Pb2SeO4F2 (C2/c)

The starting structure is a calculated one from the Open Quantum Materials Database.

Method
Our DFT code relaxed the cell in HSE06, with our DFT code's soft PAW datasets, plane waves to 420 eV, Gaussian smearing of 0.02 eV. A copy was also relaxed with r2SCAN (our DFT code) and the machine-learned potential SevenNet-0.

Computing times, on virtual CPUs of a shared AMD EPYC server
Method | k-points | One run
HSE06 (our DFT code) | 5×5×3 | 63 s on 4 CPUs
HSE06 (VASP) | 4×4×2 | not given
r2SCAN (our DFT code) | 5×5×3 | 93 s on 1 CPU
TM (VASP) | 5×5×3 | not given
r2SCAN+rVV10 (our DFT code) | 5×5×3 | 58 s on 1 CPU
HISS (our DFT code) | 4×4×2 | 97 s on 2 CPUs
SevenNet-0 | n/a | under 1 s on 1 CPU
One run is the wall time to compute the 18-atom cell from scratch, at fixed geometry with those k-points, plus any analysis of its bands, orbitals and charges, which differs between methods. Semilocal runs correct the energies, forces and stresses of HSE06 (VASP) and HISS (our DFT code) for a coarse k-mesh, and a single run's time leaves them out.

Spin-orbit coupling is left out of the properties listed below, though the crystal holds Pb.

Properties
Property | HSE06 | r2SCAN | SevenNet-0
Band gap (eV) | 4.90 | 3.72 | n/a
Formation energy (eV/atom) | −1.419 | −1.557 | −1.439
Volume per atom (Å³) | 15.65 | 15.17 | 15.90
Bulk modulus (GPa) | n/a | n/a | 47

In HSE06 the gap is indirect; the valence edge is mainly O p, Pb s and F p; the conduction edge is mainly Pb p and O p. PBEsol in our DFT code disagrees on the bulk modulus, giving 66 GPa.

Stability
At 0 K, PBEsol in our DFT code finds no imaginary vibration at the zone centre.

Structure
The crystal is monoclinic (C2/c). Its primitive cell in POSCAR format:
Pb2SeO4F2
1.0
7.1437 -2.3401 0.0965
7.1437 2.3401 0.0965
-2.8145 0 8.3884
O F Se Pb
8 4 2 4
Direct
0.76 0.258 0.4032
0.24 0.742 0.5968
0.742 0.24 0.0968
0.258 0.76 0.9032
0.7536 0.445 0.7861
0.2464 0.555 0.2139
0.555 0.2464 0.7139
0.445 0.7536 0.2861
0.8041 0.6957 0.6212
0.1959 0.3043 0.3788
0.3043 0.1959 0.8788
0.6957 0.8041 0.1212
0.5402 0.4598 0.25
0.4598 0.5402 0.75
0.1694 0.148 0.0805
0.8306 0.852 0.9195
0.852 0.8306 0.4195
0.148 0.1694 0.5805